Relaxed structures: Zr6AlGa2N3

In Zr6AlGa2N3, every Zr atom was replaced by Ti, Sn or Hf. Each began in the structure of Zr6AlGa2N3, and the atoms and the lattice relaxed within its symmetry.

Ti6AlGa2N3 (C2/m), relaxed in PBEsol:
{"group": "C2/m", "cell": {"a": 5.137, "b": 8.899, "c": 6.926, "beta": 104.32}, "sites": [["Al", "2a", 0, 0, 0], ["Ga", "4g", 0, 0.3334, 0], ["N", "2d", 0, 0.5, 0.5], ["N", "4h", 0, 0.1664, 0.5], ["Ti", "4i", 0.2248, 0, 0.671], ["Ti", "8j", 0.2232, 0.3328, 0.6713]]}

Ti6AlGa2N3 (C2/m), relaxed in HSE06:
{"group": "C2/m", "cell": {"a": 5.136, "b": 8.896, "c": 6.971, "beta": 104.22}, "sites": [["Al", "2a", 0, 0, 0], ["Ga", "4g", 0, 0.3334, 0], ["N", "2d", 0, 0.5, 0.5], ["N", "4h", 0, 0.1665, 0.5], ["Ti", "4i", 0.2246, 0, 0.6706], ["Ti", "8j", 0.2234, 0.3329, 0.6711]]}

Sn6AlGa2N3 (C2/m), unstable to distortion according to a learned potential, relaxed in PBEsol:
{"group": "C2/m", "cell": {"a": 5.572, "b": 9.671, "c": 8.495, "beta": 102.91}, "sites": [["Al", "2a", 0, 0, 0], ["Ga", "4g", 0, 0.3349, 0], ["N", "2d", 0, 0.5, 0.5], ["N", "4h", 0, 0.1656, 0.5], ["Sn", "4i", 0.2277, 0, 0.6793], ["Sn", "8j", 0.2285, 0.3333, 0.6811]]}

Sn6AlGa2N3 (C2/m), unstable to distortion according to a learned potential, relaxed in HSE06:
{"group": "C2/m", "cell": {"a": 5.577, "b": 9.674, "c": 8.621, "beta": 102.72}, "sites": [["Al", "2a", 0, 0, 0], ["Ga", "4g", 0, 0.3343, 0], ["N", "2d", 0, 0.5, 0.5], ["N", "4h", 0, 0.1654, 0.5], ["Sn", "4i", 0.2266, 0, 0.6761], ["Sn", "8j", 0.2276, 0.3333, 0.6782]]}

Hf6AlGa2N3 (C2/m), relaxed in PBEsol:
{"group": "C2/m", "cell": {"a": 5.488, "b": 9.51, "c": 7.244, "beta": 104.67}, "sites": [["Al", "2a", 0, 0, 0], ["Ga", "4g", 0, 0.3333, 0], ["Hf", "4i", 0.2281, 0, 0.6803], ["Hf", "8j", 0.2267, 0.3329, 0.6803], ["N", "2d", 0, 0.5, 0.5], ["N", "4h", 0, 0.1663, 0.5]]}

Hf6AlGa2N3 (C2/m), relaxed in HSE06:
{"group": "C2/m", "cell": {"a": 5.528, "b": 9.58, "c": 7.28, "beta": 104.73}, "sites": [["Al", "2a", 0, 0, 0], ["Ga", "4g", 0, 0.3333, 0], ["Hf", "4i", 0.228, 0, 0.6801], ["Hf", "8j", 0.2271, 0.333, 0.6801], ["N", "2d", 0, 0.5, 0.5], ["N", "4h", 0, 0.1664, 0.5]]}

Ti6AlGa2N3 (C2/m), held on the lattice of Zr6AlGa2N3, relaxed in r2SCAN:
{"group": "C2/m", "cell": {"a": 5.635, "b": 9.761, "c": 7.305, "beta": 104.9}, "sites": [["Al", "2a", 0, 0, 0], ["Ga", "4g", 0, 0.3337, 0], ["N", "2d", 0, 0.5, 0.5], ["N", "4h", 0, 0.1661, 0.5], ["Ti", "4i", 0.2165, 0, 0.6509], ["Ti", "8j", 0.2169, 0.3336, 0.6498]]}

Ti6AlGa2N3 (C2/m), held on the lattice of Zr6AlGa2N3, relaxed in PBEsol:
{"group": "C2/m", "cell": {"a": 5.581, "b": 9.669, "c": 7.289, "beta": 104.8}, "sites": [["Al", "2a", 0, 0, 0], ["Ga", "4g", 0, 0.3337, 0], ["N", "2d", 0, 0.5, 0.5], ["N", "4h", 0, 0.1661, 0.5], ["Ti", "4i", 0.2163, 0, 0.6496], ["Ti", "8j", 0.2163, 0.3334, 0.6488]]}

Ti6AlGa2N3 (C2/m), held on the lattice of Zr6AlGa2N3, relaxed in HSE06:
{"group": "C2/m", "cell": {"a": 5.602, "b": 9.71, "c": 7.325, "beta": 104.83}, "sites": [["Al", "2a", 0, 0, 0], ["Ga", "4g", 0, 0.3338, 0], ["N", "2d", 0, 0.5, 0.5], ["N", "4h", 0, 0.1661, 0.5], ["Ti", "4i", 0.2154, 0, 0.6473], ["Ti", "8j", 0.2157, 0.3335, 0.6462]]}
